Relaxed structures: YSc3In2N6

One point defect at a time was put into YSc3In2N6: Sc-on-In antisite (site 1 of 2); Y-on-In antisite (site 1 of 2); F interstitial. The perfect cell has 48 atoms. Its lattice was held, and the atoms relaxed.

YSc3In2N6 (P3m1), relaxed in r2SCAN:
{"group": "P3m1", "cell": {"a": 3.276, "c": 15.916}, "sites": [["In", "1b", "1/3", "2/3", 0.8394], ["In", "1c", "2/3", "1/3", 0.6696], ["N", "1a", 0, 0, 0.2453], ["N", "1a", 0, 0, 0.7552], ["N", "1b", "1/3", "2/3", 0.084], ["N", "1b", "1/3", "2/3", 0.5857], ["N", "1c", "2/3", "1/3", 0.4067], ["N", "1c", "2/3", "1/3", 0.9254], ["Sc", "1a", 0, 0, 0.0024], ["Sc", "1b", "1/3", "2/3", 0.3251], ["Sc", "1c", "2/3", "1/3", 0.164], ["Y", "1a", 0, 0, 0.4971]]}

YSc3In2N6 (P3m1), relaxed in r2SCAN+D3(BJ):
{"group": "P3m1", "cell": {"a": 3.264, "c": 15.855}, "sites": [["In", "1b", "1/3", "2/3", 0.8395], ["In", "1c", "2/3", "1/3", 0.6697], ["N", "1a", 0, 0, 0.2452], ["N", "1a", 0, 0, 0.7553], ["N", "1b", "1/3", "2/3", 0.084], ["N", "1b", "1/3", "2/3", 0.5857], ["N", "1c", "2/3", "1/3", 0.4065], ["N", "1c", "2/3", "1/3", 0.9254], ["Sc", "1a", 0, 0, 0.0025], ["Sc", "1b", "1/3", "2/3", 0.325], ["Sc", "1c", "2/3", "1/3", 0.164], ["Y", "1a", 0, 0, 0.4971]]}

A neutral Sc-on-In antisite (site 1 of 2) in YSc3In2N6 (P3m1), 48-atom cell, relaxed in r2SCAN:
{"group": "P3m1", "cell": {"a": 6.551, "c": 15.916}, "sites": [["In", "1c", "2/3", "1/3", 0.3286], ["In", "3d", 0.1667, 0.3334, 0.3303], ["In", "3d", 0.5, 0, 0.1602], ["N", "1a", 0, 0, 0.4143], ["N", "1a", 0, 0, 0.9154], ["N", "1b", "1/3", "2/3", 0.2442], ["N", "1b", "1/3", "2/3", 0.7545], ["N", "1c", "2/3", "1/3", 0.0749], ["N", "1c", "2/3", "1/3", 0.5931], ["N", "3d", 0.0001, 0.5, 0.4139], ["N", "3d", 0.0014, 0.5007, 0.9165], ["N", "3d", 0.1626, 0.3253, 0.0759], ["N", "3d", 0.1666, 0.3332, 0.5932], ["N", "3d", 0.3303, 0.1651, 0.2441], ["N", "3d", 0.3338, 0.1669, 0.7548], ["Sc", "1a", 0, 0, 0.1632], ["Sc", "1a", 0, 0, 0.6747], ["Sc", "1b", "1/3", "2/3", 0.9975], ["Sc", "1c", "2/3", "1/3", 0.8362], ["Sc", "3d", 0, 0.5, 0.6748], ["Sc", "3d", 0.1666, 0.3332, 0.8361], ["Sc", "3d", 0.3322, 0.1661, 0.9979], ["Y", "1b", "1/3", "2/3", 0.5027], ["Y", "3d", 0.3336, 0.1668, 0.5025]]}

A neutral Sc-on-In antisite (site 1 of 2) in YSc3In2N6 (P3m1), 48-atom cell, relaxed in PBEsol:
{"group": "P3m1", "cell": {"a": 6.519, "c": 15.818}, "sites": [["In", "1c", "2/3", "1/3", 0.3289], ["In", "3d", 0.1667, 0.3334, 0.3309], ["In", "3d", 0.5, 0, 0.1595], ["N", "1a", 0, 0, 0.4153], ["N", "1a", 0, 0, 0.9149], ["N", "1b", "1/3", "2/3", 0.2441], ["N", "1b", "1/3", "2/3", 0.7545], ["N", "1c", "2/3", "1/3", 0.0737], ["N", "1c", "2/3", "1/3", 0.5935], ["N", "3d", 0, 0.5, 0.4149], ["N", "3d", 0.0016, 0.5008, 0.9161], ["N", "3d", 0.162, 0.3241, 0.0749], ["N", "3d", 0.1666, 0.3331, 0.5937], ["N", "3d", 0.3299, 0.1649, 0.2439], ["N", "3d", 0.334, 0.167, 0.7549], ["Sc", "1a", 0, 0, 0.163], ["Sc", "1a", 0, 0, 0.675], ["Sc", "1b", "1/3", "2/3", 0.9971], ["Sc", "1c", "2/3", "1/3", 0.836], ["Sc", "3d", 0, 0.5, 0.6751], ["Sc", "3d", 0.1666, 0.3332, 0.836], ["Sc", "3d", 0.3322, 0.1661, 0.9974], ["Y", "1b", "1/3", "2/3", 0.5032], ["Y", "3d", 0.3336, 0.1668, 0.5031]]}

A neutral Sc-on-In antisite (site 1 of 2) in YSc3In2N6 (P3m1), 48-atom cell, relaxed in r2SCAN+D3(BJ):
{"group": "P3m1", "cell": {"a": 6.527, "c": 15.855}, "sites": [["In", "1c", "2/3", "1/3", 0.3286], ["In", "3d", 0.1667, 0.3334, 0.3302], ["In", "3d", 0.5, 0, 0.1601], ["N", "1a", 0, 0, 0.4142], ["N", "1a", 0, 0, 0.9154], ["N", "1b", "1/3", "2/3", 0.2441], ["N", "1b", "1/3", "2/3", 0.7546], ["N", "1c", "2/3", "1/3", 0.0749], ["N", "1c", "2/3", "1/3", 0.5933], ["N", "3d", 0, 0.5, 0.4138], ["N", "3d", 0.0014, 0.5007, 0.9165], ["N", "3d", 0.1627, 0.3253, 0.0758], ["N", "3d", 0.1666, 0.3332, 0.5934], ["N", "3d", 0.3304, 0.1652, 0.244], ["N", "3d", 0.3338, 0.1669, 0.7549], ["Sc", "1a", 0, 0, 0.1631], ["Sc", "1a", 0, 0, 0.6748], ["Sc", "1b", "1/3", "2/3", 0.9975], ["Sc", "1c", "2/3", "1/3", 0.8362], ["Sc", "3d", 0, 0.5, 0.6749], ["Sc", "3d", 0.1666, 0.3332, 0.8361], ["Sc", "3d", 0.3323, 0.1661, 0.9978], ["Y", "1b", "1/3", "2/3", 0.5027], ["Y", "3d", 0.3336, 0.1668, 0.5025]]}

A neutral Y-on-In antisite (site 1 of 2) in YSc3In2N6 (P3m1), 48-atom cell, relaxed in r2SCAN:
{"group": "P3m1", "cell": {"a": 6.551, "c": 15.916}, "sites": [["In", "1c", "2/3", "1/3", 0.3302], ["In", "3d", 0.1677, 0.3354, 0.3322], ["In", "3d", 0.5001, 0.0002, 0.1599], ["N", "1a", 0, 0, 0.4149], ["N", "1a", 0, 0, 0.9146], ["N", "1b", "1/3", "2/3", 0.2443], ["N", "1b", "1/3", "2/3", 0.7544], ["N", "1c", "2/3", "1/3", 0.0744], ["N", "1c", "2/3", "1/3", 0.5934], ["N", "3d", 0.0014, 0.5007, 0.4156], ["N", "3d", 0.1665, 0.333, 0.5937], ["N", "3d", 0.1666, 0.3332, 0.0728], ["N", "3d", 0.3334, 0.1667, 0.7542], ["N", "3d", 0.3403, 0.1701, 0.2476], ["N", "3d", 0.5004, 0.0009, 0.9148], ["Sc", "1a", 0, 0, 0.6746], ["Sc", "1b", "1/3", "2/3", 0.9967], ["Sc", "1c", "2/3", "1/3", 0.835], ["Sc", "3d", 0.1667, 0.3335, 0.8351], ["Sc", "3d", 0.3341, 0.167, 0.9955], ["Sc", "3d", 0.5001, 0.0002, 0.6748], ["Y", "1a", 0, 0, 0.1647], ["Y", "1b", "1/3", "2/3", 0.5042], ["Y", "3d", 0.3336, 0.1668, 0.5032]]}

A neutral Y-on-In antisite (site 1 of 2) in YSc3In2N6 (P3m1), 48-atom cell, relaxed in PBEsol:
{"group": "P3m1", "cell": {"a": 6.519, "c": 15.818}, "sites": [["In", "1c", "2/3", "1/3", 0.3307], ["In", "3d", 0.1677, 0.3354, 0.3328], ["In", "3d", 0.5001, 0.0002, 0.1592], ["N", "1a", 0, 0, 0.4158], ["N", "1a", 0, 0, 0.9141], ["N", "1b", "1/3", "2/3", 0.2441], ["N", "1b", "1/3", "2/3", 0.7544], ["N", "1c", "2/3", "1/3", 0.0732], ["N", "1c", "2/3", "1/3", 0.5938], ["N", "3d", 0.0014, 0.5007, 0.4166], ["N", "3d", 0.1659, 0.3318, 0.0717], ["N", "3d", 0.1665, 0.3329, 0.5942], ["N", "3d", 0.3335, 0.1668, 0.7542], ["N", "3d", 0.3402, 0.1701, 0.2475], ["N", "3d", 0.5003, 0.0005, 0.9144], ["Sc", "1a", 0, 0, 0.6749], ["Sc", "1b", "1/3", "2/3", 0.996], ["Sc", "1c", "2/3", "1/3", 0.8349], ["Sc", "3d", 0.1667, 0.3334, 0.835], ["Sc", "3d", 0.3338, 0.1669, 0.9951], ["Sc", "3d", 0.5001, 0.0002, 0.6751], ["Y", "1a", 0, 0, 0.1648], ["Y", "1b", "1/3", "2/3", 0.5048], ["Y", "3d", 0.3336, 0.1668, 0.5037]]}

A neutral Y-on-In antisite (site 1 of 2) in YSc3In2N6 (P3m1), 48-atom cell, relaxed in r2SCAN+D3(BJ):
{"group": "P3m1", "cell": {"a": 6.527, "c": 15.855}, "sites": [["In", "1c", "2/3", "1/3", 0.3303], ["In", "3d", 0.1677, 0.3354, 0.3321], ["In", "3d", 0.5001, 0.0002, 0.1598], ["N", "1a", 0, 0, 0.4148], ["N", "1a", 0, 0, 0.9146], ["N", "1b", "1/3", "2/3", 0.2442], ["N", "1b", "1/3", "2/3", 0.7545], ["N", "1c", "2/3", "1/3", 0.0744], ["N", "1c", "2/3", "1/3", 0.5936], ["N", "3d", 0.0014, 0.5007, 0.4156], ["N", "3d", 0.1665, 0.333, 0.5939], ["N", "3d", 0.1666, 0.3332, 0.0727], ["N", "3d", 0.3334, 0.1667, 0.7543], ["N", "3d", 0.3404, 0.1702, 0.2476], ["N", "3d", 0.5004, 0.0008, 0.9148], ["Sc", "1a", 0, 0, 0.6748], ["Sc", "1b", "1/3", "2/3", 0.9966], ["Sc", "1c", "2/3", "1/3", 0.835], ["Sc", "3d", 0.1667, 0.3334, 0.8352], ["Sc", "3d", 0.3341, 0.167, 0.9955], ["Sc", "3d", 0.5001, 0.0002, 0.6749], ["Y", "1a", 0, 0, 0.1646], ["Y", "1b", "1/3", "2/3", 0.5042], ["Y", "3d", 0.3335, 0.1668, 0.5032]]}

A neutral F interstitial in YSc3In2N6 (P3m1), 48-atom cell, relaxed in r2SCAN:
49
Lattice="6.5513 0 0 -3.2756 5.6736 0 0 0 15.9156" pbc="T T T"
Sc 6.364 0.082 0.026
Sc 4.709 2.869 0
N 1.461 0.979 1.22
N 4.754 0.989 1.187
N -0.171 3.81 1.205
N 3.118 3.825 1.192
In -0.119 1.912 2.569
In 3.147 1.903 2.558
In -1.757 4.742 2.558
In 1.511 4.733 2.555
N 1.545 2.833 3.889
N 4.82 2.831 3.884
N -0.092 5.671 3.882
N 3.18 5.67 3.886
In 1.584 0.926 5.239
In 4.854 0.92 5.237
In -0.053 3.758 5.241
In 3.216 3.754 5.231
N -0.022 1.842 6.575
N 3.263 1.852 6.556
N -1.66 4.677 6.562
N 1.623 4.683 6.552
Y 3.289 5.596 7.928
Y 1.652 2.777 7.987
Y 4.932 2.788 7.96
Y -0.001 5.603 7.962
N 4.929 0.844 9.395
N 1.688 0.878 9.41
N 0.073 3.738 9.36
N 3.273 3.712 9.464
Sc 0.046 1.682 10.557
Sc 1.616 4.74 10.646
Sc 3.391 1.804 10.653
Sc -1.67 4.639 10.752
N -1.187 2.649 11.682
F 1.549 2.828 12.007
N -0.087 5.668 12.009
N 3.188 5.67 12.016
N 4.278 3.017 12.342
Sc 4.767 1.028 13.254
Sc 1.472 0.925 13.374
Sc -0.302 3.866 13.37
Sc 3.053 3.989 13.474
N -0.168 1.951 14.555
N -1.831 4.828 14.619
N 1.395 4.784 14.604
N 3.023 1.925 14.66
Sc 3.105 0.074 15.886
Sc 1.446 2.881 15.873

A neutral F interstitial in YSc3In2N6 (P3m1), 48-atom cell, relaxed in PBEsol:
49
Lattice="6.5187 0 0 -3.2594 5.6454 0 0 0 15.8179" pbc="T T T"
Sc 6.333 0.084 0.018
N 1.452 0.977 1.194
N 4.728 0.987 1.16
N -0.172 3.794 1.179
N 3.101 3.809 1.164
In -0.119 1.903 2.545
In 3.131 1.894 2.533
In -1.748 4.719 2.534
In 1.504 4.711 2.53
N 1.538 2.819 3.864
N 4.795 2.817 3.859
N -0.092 5.643 3.858
N 3.164 5.642 3.861
In 1.576 0.921 5.217
In 4.831 0.915 5.215
In -0.052 3.739 5.219
In 3.2 3.734 5.209
N 3.249 1.84 6.531
N -1.65 4.651 6.538
N 1.616 4.657 6.527
N -0.021 1.831 6.551
Y 1.644 2.759 7.947
Y 4.907 2.77 7.92
Y 0.001 5.572 7.921
Y 3.273 5.565 7.889
N 4.904 0.836 9.343
N 0.072 3.717 9.312
N 1.684 0.869 9.357
N 3.257 3.693 9.413
Sc 0.047 1.669 10.493
Sc 3.371 1.791 10.588
Sc 1.608 4.713 10.588
Sc -1.662 4.622 10.684
N -1.191 2.624 11.608
F 1.541 2.814 11.934
N -0.086 5.639 11.935
N 3.172 5.641 11.943
N 4.265 3.013 12.268
Sc 4.742 1.017 13.176
Sc 1.464 0.925 13.286
Sc -0.298 3.851 13.288
Sc 3.036 3.974 13.391
N -0.166 1.943 14.46
N -1.822 4.807 14.524
N 1.383 4.764 14.51
N 3.009 1.918 14.562
Sc 3.088 0.076 15.781
Sc 1.439 2.87 15.768
Sc 4.686 2.858 15.808

A neutral F interstitial in YSc3In2N6 (P3m1), 48-atom cell, relaxed in r2SCAN+D3(BJ):
49
Lattice="6.5271 0 0 -3.2635 5.6526 0 0 0 15.8553" pbc="T T T"
Sc 6.341 0.082 0.023
N 1.456 0.976 1.214
N 4.737 0.985 1.182
N -0.17 3.797 1.199
N 3.107 3.811 1.186
In 3.135 1.897 2.546
In -1.751 4.725 2.546
In 1.505 4.717 2.543
In -0.119 1.905 2.557
N 1.539 2.823 3.873
N 4.802 2.821 3.869
N -0.092 5.65 3.867
N 3.169 5.649 3.87
In 1.577 0.923 5.218
In 4.836 0.917 5.217
In -0.053 3.745 5.22
In 3.204 3.74 5.21
N -0.023 1.836 6.549
N 3.251 1.845 6.531
N -1.654 4.66 6.537
N 1.616 4.665 6.526
Y 4.913 2.777 7.932
Y -0.001 5.582 7.932
Y 3.276 5.574 7.9
Y 1.646 2.766 7.956
N 0.071 3.723 9.328
N 4.911 0.84 9.36
N 1.684 0.873 9.375
N 3.26 3.699 9.43
Sc 0.05 1.676 10.517
Sc 3.377 1.798 10.616
Sc 1.61 4.722 10.611
Sc -1.664 4.621 10.714
N -1.183 2.635 11.638
F 1.544 2.818 11.963
N -0.086 5.646 11.965
N 3.176 5.648 11.971
N 4.263 3.009 12.297
Sc 4.749 1.024 13.205
Sc 1.468 0.922 13.321
Sc -0.299 3.851 13.318
Sc 3.038 3.973 13.424
N -0.166 1.943 14.5
N 1.389 4.768 14.55
N 3.014 1.918 14.602
N -1.824 4.809 14.565
Sc 3.093 0.073 15.826
Sc 1.44 2.871 15.813
Sc 4.692 2.86 15.852
